Relaxed structures: SrNbO3

In SrNbO3, every Sr atom was replaced by Ca or Ba. Each began in the structure of SrNbO3, and the atoms and the lattice relaxed within its symmetry.

SrNbO3 (R-3c), relaxed in LDA (our DFT code):
{"group": "R-3c", "cell": {"a": 5.639, "c": 13.694}, "sites": [["Nb", "6b", 0, 0, 0], ["O", "18e", 0, 0.4597, 0.25], ["Sr", "6a", 0, 0, 0.25]]}

SrNbO3 (R-3c), relaxed in TPSS (VASP):
{"group": "R-3c", "cell": {"a": 5.732, "c": 13.98}, "sites": [["Nb", "6b", 0, 0, 0], ["O", "18e", 0, 0.469, 0.25], ["Sr", "6a", 0, 0, 0.25]]}

SrNbO3 (R-3c), relaxed in AM05 (SIESTA):
{"group": "R-3c", "cell": {"a": 5.699, "c": 13.916}, "sites": [["Nb", "6b", 0, 0, 0], ["O", "18e", 0, 0.4727, 0.25], ["Sr", "6a", 0, 0, 0.25]]}

CaNbO3 (R-3c), unstable to distortion according to a learned potential, relaxed in PBEsol (VASP):
{"group": "R-3c", "cell": {"a": 5.595, "c": 13.509}, "sites": [["Ca", "6a", 0, 0, 0.25], ["Nb", "6b", 0, 0, 0], ["O", "18e", 0, 0.4224, 0.25]]}

CaNbO3 (R-3c), unstable to distortion according to a learned potential, relaxed in LDA (our DFT code):
{"group": "R-3c", "cell": {"a": 5.552, "c": 13.342}, "sites": [["Ca", "6a", 0, 0, 0.25], ["Nb", "6b", 0, 0, 0], ["O", "18e", 0, 0.4183, 0.25]]}

CaNbO3 (R-3c), unstable to distortion according to a learned potential, relaxed in TPSS (VASP):
{"group": "R-3c", "cell": {"a": 5.643, "c": 13.637}, "sites": [["Ca", "6a", 0, 0, 0.25], ["Nb", "6b", 0, 0, 0], ["O", "18e", 0, 0.4229, 0.25]]}

CaNbO3 (R-3c), unstable to distortion according to a learned potential, relaxed in AM05 (SIESTA):
{"group": "R-3c", "cell": {"a": 5.61, "c": 13.552}, "sites": [["Ca", "6a", 0, 0, 0.25], ["Nb", "6b", 0, 0, 0], ["O", "18e", 0, 0.4233, 0.25]]}
